Computed properties of Sc8C2N3 (C2/m)

The starting structure is a calculated one from the Alexandria database (agm005599958).

How was it computed?
We optimised the atoms and lattice with plane-wave r2SCAN in our DFT code, keeping the symmetry. We then ran the hybrid HSE06 (our DFT code) on the result. For comparison we relaxed it with PBEsol (our DFT code).

Computing times, on virtual CPUs of a shared AMD EPYC server
Method | k-points | One run
r2SCAN (our DFT code) | 6×6×6 | 68 s on 2 CPUs
r2SCAN (VASP) | 6×6×6 | not given
PBEsol (our DFT code) | 6×6×6 | 83 s on 1 CPU
r2SCAN (our DFT code, second run) | 6×6×6 | 1.9 min on 1 CPU
mBEEF (VASP) | 6×6×6 | not given
HSE06 (our DFT code) | 6×6×6 | 2.9 min on 8 CPUs
One run is the wall time to compute the 13-atom cell from scratch, at fixed geometry with those k-points, plus any analysis of its bands, orbitals and charges, which differs between methods.

The formation energy's elemental references include diamond-cubic C. HSE06 tends to make a metal's bands too wide and its moments too large, so a GGA is often nearer to measurement. The density of states is a broadened average over interpolated bands, and can be 20% or more from the value at the Fermi level itself.

What does the calculation predict?
Formation energy (eV/atom): r2SCAN gives −1.302, PBEsol gives −1.196
Volume per atom (Å³): r2SCAN gives 15.08, PBEsol gives 14.70
Bulk modulus (GPa): PBEsol gives 124
Density of states within 0.4 eV of E_F (states/eV per atom): r2SCAN gives 0.41, HSE06 gives 0.28, PBEsol gives 0.56
Shear modulus (GPa): PBEsol gives 87

It has no band gap in r2SCAN, and the states at the Fermi level are mainly Sc d. It has none in HSE06 either.

What is known of its stability?
At 0 K, PBEsol finds no imaginary vibration at the zone centre.

Where are the atoms?
The crystal is monoclinic (C2/m). Its primitive cell in POSCAR format:
Sc8C2N3
1.0
5.6437 -3.2646 0.0014
5.6437 3.2646 0.0014
-1.8503 0 5.32
C N Sc
2 3 8
Direct
0.2516 0.2516 0.5037
0.7484 0.7484 0.4963
0 0 0
0.7497 0.2503 0.5
0.2503 0.7497 0.5
0.117 0.117 0.741
0.883 0.883 0.259
0.3792 0.3792 0.28
0.6208 0.6208 0.72
0.8854 0.365 0.2626
0.1146 0.635 0.7374
0.635 0.1146 0.7374
0.365 0.8854 0.2626